Computed properties of Ga8Al3 (C2/m)

The starting structure is a calculated one from the Alexandria database (agm005536485).

Method
Structure relaxed by r2SCAN in our DFT code. Relaxed separately: PBEsol (our DFT code) and the machine-learned potential PET-OMAD-S.

Computing times, on virtual CPUs of a shared AMD EPYC server
Method | k-points | One run
r2SCAN (our DFT code) | 8×8×3 | 73 s on 1 CPU
r2SCAN (GPAW) | 8×8×3 | not given
PBEsol (our DFT code) | 8×8×3 | 47 s on 1 CPU
r2SCAN+SOC (our DFT code) | 8×8×3 | 2.3 min on 2 CPUs
TM (VASP) | 8×8×3 | not given
HSE06 (our DFT code) | 8×8×3 | 1.9 min on 6 CPUs
PET-OMAD-S | n/a | under 1 s on 1 CPU
One run is the wall time to compute the 11-atom cell from scratch, at fixed geometry with those k-points, plus any analysis of its bands, orbitals and charges, which differs between methods.

The density of states is a broadened average over interpolated bands, and can be 20% or more from the value at the Fermi level itself.

Structure
data_Ga8Al3
_symmetry_space_group_name_H-M 'C2/m'
_symmetry_Int_Tables_number 12
_cell_length_a 8.889
_cell_length_b 3.997
_cell_length_c 11.053
_cell_angle_alpha 90
_cell_angle_beta 106.46
_cell_angle_gamma 90
loop_
_atom_site_label
_atom_site_fract_x
_atom_site_fract_y
_atom_site_fract_z
Al1 0 0 0
Al2 0.0922 0 0.6345
Ga1 0.1817 0 0.2729
Ga2 0.7277 0 0.0912
Ga3 0.3656 0 0.5459
Ga4 0.4544 0 0.1823

Properties
Method | Formation energy (eV/atom) | Volume per atom (Å³) | Density of states within 0.4 eV of E_F (states/eV per atom) | Highest phonon at Γ (cm⁻¹)
r2SCAN | 0.120 | 17.12 | 0.35 | n/a
PBEsol | 0.022 | 17.16 | 0.37 | 224
PET-OMAD-S | 0.033 | 17.12 | n/a | 205

It has no band gap in r2SCAN, and the states at the Fermi level are mainly Ga p and Ga s. It has none in HSE06 either.

Stability
At 0 K, PBEsol finds it unstable against strain. In r2SCAN it is unstable against its elements.